Relaxed structures: HfTiS4

Films of HfTiS4 with (010) faces were cut to different thicknesses. Each has the bulk's composition, and bare surfaces. Indices refer to the conventional cell of the ordered crystal (Pc). The in-plane lattice was held at the bulk's, and all atoms relaxed.

The (010) surface of HfTiS4 (Pc), 6.2 Å film, relaxed in PBE (VASP):
12
Lattice="6.2903 0.0003 0 -1.0135 5.9466 0 0 0 18.9696" pbc="T T F"
S 3.116 0.098 6.728
S 5.783 2.83 6.857
Ti 4.359 1.396 8.075
Hf 0.788 4.417 8.201
S 2.846 3.102 8.749
S 6.242 0.052 8.925
S 3.097 0.052 10.044
S -0.3 3.101 10.221
Hf 3.933 4.417 10.769
Ti 1.214 1.396 10.894
S 2.638 2.83 12.113
S 6.261 0.098 12.242

The (010) surface of HfTiS4 (Pc), 12.4 Å film, relaxed in PBE (VASP):
24
Lattice="6.2903 0.0003 0 -1.0135 5.9466 0 0 0 25.1561" pbc="T T F"
S 2.882 5.302 6.497
S 5.633 2.691 6.773
Hf 1.134 4.078 7.809
Ti 4.168 1.183 7.876
S 1.85 0.528 8.437
S 2.996 3.081 9.206
S 5.245 0.484 9.8
S -0.05 3.614 9.92
Ti 1.144 1.709 10.458
Hf 4.236 4.377 11.351
S 0.008 5.819 12.04
S 2.416 2.815 12.237
S 5.561 2.815 12.919
S 3.153 5.819 13.116
Hf 1.091 4.377 13.805
Ti 4.289 1.709 14.698
S 3.095 3.614 15.237
S 2.1 0.484 15.357
S -0.15 3.081 15.95
S 4.995 0.528 16.719
Ti 1.023 1.183 17.28
Hf 4.279 4.078 17.347
S 2.487 2.691 18.384
S -0.263 5.302 18.659

The (010) surface of HfTiS4 (Pc), 18.6 Å film, relaxed in PBE (VASP):
36
Lattice="6.2903 0.0003 0 -1.0135 5.9466 0 0 0 31.3427" pbc="T T F"
S 2.9 5.287 6.522
S 5.63 2.679 6.803
Hf 1.149 4.062 7.818
Ti 4.174 1.158 7.916
S 1.848 0.502 8.475
S 2.993 3.053 9.257
S 5.242 0.434 9.827
S -0.028 3.583 9.918
Ti 1.128 1.684 10.524
Hf 4.243 4.296 11.36
S 0.036 5.723 11.996
S 2.524 2.67 12.354
S 5.666 2.623 12.743
S 3.203 5.659 13.163
Hf 1.088 4.312 13.746
Ti 4.154 1.781 14.538
S 2.049 0.577 15.098
S -0.506 3.438 15.643
S 2.639 3.438 15.7
S 5.194 0.578 16.245
Ti 1.008 1.781 16.805
Hf 4.233 4.312 17.597
S 0.058 5.659 18.18
S 2.521 2.623 18.599
S 5.669 2.671 18.988
S 3.181 5.723 19.347
Hf 1.098 4.295 19.982
Ti 4.273 1.684 20.818
S 3.117 3.583 21.425
S 2.096 0.434 21.516
S -0.152 3.053 22.086
S 4.993 0.503 22.868
Ti 1.028 1.158 23.426
Hf 4.294 4.062 23.524
S 2.485 2.679 24.539
S -0.245 5.286 24.821
